Relaxed structures: Mn2Co2N

A uniaxial stress strained Mn2Co2N along [100]. Positive strain is tensile. Indices refer to the conventional cell of the ordered crystal (Cmmm). The atoms and the rest of the lattice relaxed, so that the only stress is the imposed one.

Mn2Co2N (Cmmm), spin-polarized, relaxed in PBE (GPAW):
{"group": "Cmmm", "cell": {"a": 5.737, "b": 6.485, "c": 2.814}, "sites": [["Co", "4j", 0, 0.29, 0.5], ["Mn", "4g", 0.239, 0, 0], ["N", "2d", 0, 0, 0.5]]}

Mn2Co2N (Cmmm), +0.5% uniaxial strain along [100], spin-polarized, relaxed in PBE (GPAW):
{"group": "Cmmm", "cell": {"a": 5.765, "b": 6.472, "c": 2.81}, "sites": [["Co", "4j", 0, 0.2905, 0.5], ["Mn", "4g", 0.2386, 0, 0], ["N", "2d", 0, 0, 0.5]]}

Mn2Co2N (Cmmm), +1% uniaxial strain along [100], spin-polarized, relaxed in PBE (GPAW):
{"group": "Cmmm", "cell": {"a": 5.794, "b": 6.459, "c": 2.806}, "sites": [["Co", "4j", 0, 0.2909, 0.5], ["Mn", "4g", 0.2381, 0, 0], ["N", "2d", 0, 0, 0.5]]}

Mn2Co2N (Cmmm), +1.5% uniaxial strain along [100], spin-polarized, relaxed in PBE (GPAW):
{"group": "Cmmm", "cell": {"a": 5.823, "b": 6.446, "c": 2.802}, "sites": [["Co", "4j", 0, 0.2913, 0.5], ["Mn", "4g", 0.2376, 0, 0], ["N", "2d", 0, 0, 0.5]]}

Mn2Co2N (Cmmm), +1.5% uniaxial strain along [100], other dimensions held, spin-polarized, relaxed in PBE (GPAW):
{"group": "Cmmm", "cell": {"a": 5.823, "b": 6.485, "c": 2.814}, "sites": [["Co", "4j", 0, 0.2906, 0.5], ["Mn", "4g", 0.2379, 0, 0], ["N", "2d", 0, 0, 0.5]]}
